Relaxed structures: LaCuOTe

One point defect at a time was put into LaCuOTe: O vacancy; Te vacancy; La vacancy. The perfect cell has 32 atoms. Its lattice was held, and the atoms relaxed.

LaCuOTe (P4/nmm), relaxed in r2SCAN+D3(BJ):
{"group": "P4/nmm", "origin": 2, "cell": {"a": 4.16, "c": 9.267}, "sites": [["Cu", "2b", 0.25, 0.75, 0.5], ["La", "2c", 0.25, 0.25, 0.1278], ["O", "2a", 0.25, 0.75, 0], ["Te", "2c", 0.25, 0.25, 0.6743]]}

A neutral O vacancy in LaCuOTe (P4/nmm), 32-atom cell, relaxed in r2SCAN:
{"group": "I-4m2", "cell": {"a": 8.357, "c": 18.75}, "sites": [["Cu", "2c", 0, 0.5, 0.25], ["Cu", "2d", 0, 0.5, 0.75], ["Cu", "4e", 0, 0, 0.2492], ["Cu", "8h", 0.247, 0.253, 0.75], ["La", "8i", 0, 0.2502, 0.5631], ["La", "8i", 0, 0.2568, 0.0657], ["O", "2b", 0, 0, 0.5], ["O", "4f", 0, 0.5, 0.5006], ["O", "8g", 0.2477, 0.2477, 0], ["Te", "8i", 0, 0.2488, 0.8383], ["Te", "8i", 0, 0.2491, 0.336]]}

A neutral O vacancy in LaCuOTe (P4/nmm), 32-atom cell, relaxed in PBEsol:
{"group": "I-4m2", "cell": {"a": 8.269, "c": 18.342}, "sites": [["Cu", "2c", 0, 0.5, 0.25], ["Cu", "2d", 0, 0.5, 0.75], ["Cu", "4e", 0, 0, 0.2493], ["Cu", "8h", 0.2467, 0.2533, 0.75], ["La", "8i", 0, 0.2501, 0.5645], ["La", "8i", 0, 0.2581, 0.0673], ["O", "2b", 0, 0, 0.5], ["O", "4f", 0, 0.5, 0.5008], ["O", "8g", 0.2471, 0.2471, 0], ["Te", "8i", 0, 0.2482, 0.8396], ["Te", "8i", 0, 0.2492, 0.3369]]}

A neutral O vacancy in LaCuOTe (P4/nmm), 32-atom cell, relaxed in r2SCAN+D3(BJ):
{"group": "I-4m2", "cell": {"a": 8.32, "c": 18.533}, "sites": [["Cu", "2c", 0, 0.5, 0.25], ["Cu", "2d", 0, 0.5, 0.75], ["Cu", "4e", 0, 0, 0.2493], ["Cu", "8h", 0.2471, 0.2529, 0.75], ["La", "8i", 0, 0.2502, 0.5639], ["La", "8i", 0, 0.2565, 0.0663], ["O", "2b", 0, 0, 0.5], ["O", "4f", 0, 0.5, 0.5006], ["O", "8g", 0.2476, 0.2476, 0], ["Te", "8i", 0, 0.2487, 0.8387], ["Te", "8i", 0, 0.2492, 0.3364]]}

A neutral Te vacancy in LaCuOTe (P4/nmm), 32-atom cell, relaxed in r2SCAN:
{"group": "I4mm", "cell": {"a": 8.357, "c": 18.75}, "sites": [["Cu", "8d", 0, 0.2061, 0.4871], ["Cu", "8d", 0, 0.2367, 0.0036], ["La", "2a", 0, 0, 0.1875], ["La", "2a", 0, 0, 0.6884], ["La", "4b", 0, 0.5, 0.1885], ["La", "8c", 0.2494, 0.2494, 0.8158], ["O", "8d", 0, 0.2469, 0.2533], ["O", "8d", 0, 0.2504, 0.752], ["Te", "2a", 0, 0, 0.9112], ["Te", "4b", 0, 0.5, 0.4201], ["Te", "8c", 0.2437, 0.2437, 0.584]]}

A neutral Te vacancy in LaCuOTe (P4/nmm), 32-atom cell, relaxed in PBEsol:
{"group": "I4mm", "cell": {"a": 8.269, "c": 18.342}, "sites": [["Cu", "8d", 0, 0.2091, 0.487], ["Cu", "8d", 0, 0.2373, 0.0035], ["La", "2a", 0, 0, 0.1857], ["La", "2a", 0, 0, 0.6881], ["La", "4b", 0, 0.5, 0.1877], ["La", "8c", 0.2499, 0.2499, 0.3171], ["O", "8d", 0, 0.2467, 0.2529], ["O", "8d", 0, 0.2506, 0.7524], ["Te", "2a", 0, 0, 0.9102], ["Te", "4b", 0, 0.5, 0.4196], ["Te", "8c", 0.2426, 0.2426, 0.5844]]}

A neutral Te vacancy in LaCuOTe (P4/nmm), 32-atom cell, relaxed in r2SCAN+D3(BJ):
{"group": "I4mm", "cell": {"a": 8.32, "c": 18.533}, "sites": [["Cu", "8d", 0, 0.2064, 0.4864], ["Cu", "8d", 0, 0.2375, 0.0036], ["La", "2a", 0, 0, 0.1864], ["La", "2a", 0, 0, 0.6884], ["La", "4b", 0, 0.5, 0.188], ["La", "8c", 0.25, 0.25, 0.8168], ["O", "8d", 0, 0.2466, 0.2532], ["O", "8d", 0, 0.2507, 0.7523], ["Te", "2a", 0, 0, 0.9111], ["Te", "4b", 0, 0.5, 0.4197], ["Te", "8c", 0.2432, 0.2432, 0.5842]]}

A neutral La vacancy in LaCuOTe (P4/nmm), 32-atom cell, relaxed in r2SCAN:
{"group": "I4mm", "cell": {"a": 8.357, "c": 18.75}, "sites": [["Cu", "8d", 0, 0.248, 0.0033], ["Cu", "8d", 0, 0.2482, 0.4997], ["La", "2a", 0, 0, 0.1851], ["La", "4b", 0, 0.5, 0.1881], ["La", "8c", 0.2454, 0.2454, 0.8057], ["O", "8d", 0, 0.2443, 0.2453], ["O", "8d", 0, 0.2771, 0.7575], ["Te", "2a", 0, 0, 0.4142], ["Te", "2a", 0, 0, 0.9171], ["Te", "4b", 0, 0.5, 0.4183], ["Te", "8c", 0.2455, 0.2455, 0.5847]]}

A neutral La vacancy in LaCuOTe (P4/nmm), 32-atom cell, relaxed in PBEsol:
{"group": "I4mm", "cell": {"a": 8.269, "c": 18.342}, "sites": [["Cu", "8d", 0, 0.2482, 0.0038], ["Cu", "8d", 0, 0.2482, 0.4992], ["La", "2a", 0, 0, 0.1833], ["La", "4b", 0, 0.5, 0.1868], ["La", "8c", 0.2459, 0.2459, 0.807], ["O", "8d", 0, 0.2444, 0.2454], ["O", "8d", 0, 0.276, 0.7571], ["Te", "2a", 0, 0, 0.4124], ["Te", "2a", 0, 0, 0.9162], ["Te", "4b", 0, 0.5, 0.4167], ["Te", "8c", 0.2442, 0.2442, 0.5863]]}

A neutral La vacancy in LaCuOTe (P4/nmm), 32-atom cell, relaxed in r2SCAN+D3(BJ):
{"group": "I4mm", "cell": {"a": 8.32, "c": 18.533}, "sites": [["Cu", "8d", 0, 0.2476, 0.4994], ["Cu", "8d", 0, 0.2482, 0.0038], ["La", "2a", 0, 0, 0.1842], ["La", "4b", 0, 0.5, 0.1872], ["La", "8c", 0.2453, 0.2453, 0.8064], ["O", "8d", 0, 0.2445, 0.2454], ["O", "8d", 0, 0.2758, 0.7569], ["Te", "2a", 0, 0, 0.413], ["Te", "2a", 0, 0, 0.917], ["Te", "4b", 0, 0.5, 0.4177], ["Te", "8c", 0.2445, 0.2445, 0.5856]]}
